RuCo4Al2Si3 (Amm2)

RuCo4Al2Si3 was modelled from RuCo4Al5 (Cmmm; itself made from CoAl by substitution) by replacing 60% of the Al by Si in an ordered pattern.

Method
The geometry is from PBEsol (VASP, 450 eV cutoff) under symmetry constraints. Single-point runs followed with r2SCAN (VASP). Values from the machine-learned potential PET-OMat-S follow a separate relaxation.

Computing times, on virtual CPUs of a shared Intel Xeon server
Method | k-points | One run
PBEsol (VASP) | 10×7×7 | not given
r2SCAN (VASP) | 10×7×7 | not given
MS-B86bl (VASP) | 10×7×7 | not given
PET-OMat-S | n/a | under 1 s on 1 CPU
PBEsol+DMFT (w2dynamics) | 12×10×10 | 16 min on 16 CPUs
One run is the wall time to compute the 10-atom cell from scratch, at fixed geometry with those k-points, plus any analysis of its bands, orbitals and charges, which differs between methods. DMFT's k-points and times are for primitive cells, which can have fewer atoms, and one run covers its bands and all the iterations of its loop.

The density of states is a broadened average over interpolated bands, and can be 20% or more from the value at the Fermi level itself. The spins were started parallel, and another order may lie lower.

Structure
The crystal is orthorhombic, Amm2 (No. 38), with a = 2.830 Å, b = 3.966 Å, c = 19.831 Å. Its sites are Si 2a (0, 0, 0.7003), 2a (0, 0, 0.5037), 2a (0, 0, 0.8934); Al 2a (0, 0, 0.1036), 2a (0, 0, 0.3003); Co 2b (1/2, 0, 0.6014), 2b (1/2, 0, 0.4020), 2b (1/2, 0, 0.7988), 2b (1/2, 0, 0.2013); Ru 2b (1/2, 0, 0.9951).

Stability
At 0 K, PET-OMat-S finds no imaginary vibration in a supercell of 80 atoms. Its PBEsol energy of mixing from RuCo4Al5 and RuCo4Si5 in the Cmmm structure is −58 meV/atom.

Properties
Formation energy (eV/atom): PBEsol gives −0.635, PET-OMat-S gives −0.554
Spin moment per atom (μB): PBEsol gives 0.22, r2SCAN gives 0.26
Volume per atom (Å³): PBEsol gives 11.13, PET-OMat-S gives 11.47
Bulk modulus (GPa): PET-OMat-S gives 204
Density of states within 0.4 eV of E_F (states/eV per atom): PBEsol gives 0.46, r2SCAN gives 0.22

It has no band gap in PBEsol, and the states at the Fermi level are mainly Co d. Dynamical mean-field theory (PBEsol+DMFT in w2dynamics; U = 7.3 eV and J = 0.88 eV on Co d; U = 4.7 eV and J = 0.62 eV on Ru d) describes the paramagnet at 600 K. Such results depend on U and J. The paramagnet is a Fermi liquid. It has a mass enhancement of 1.5 and no large unscreened d moment.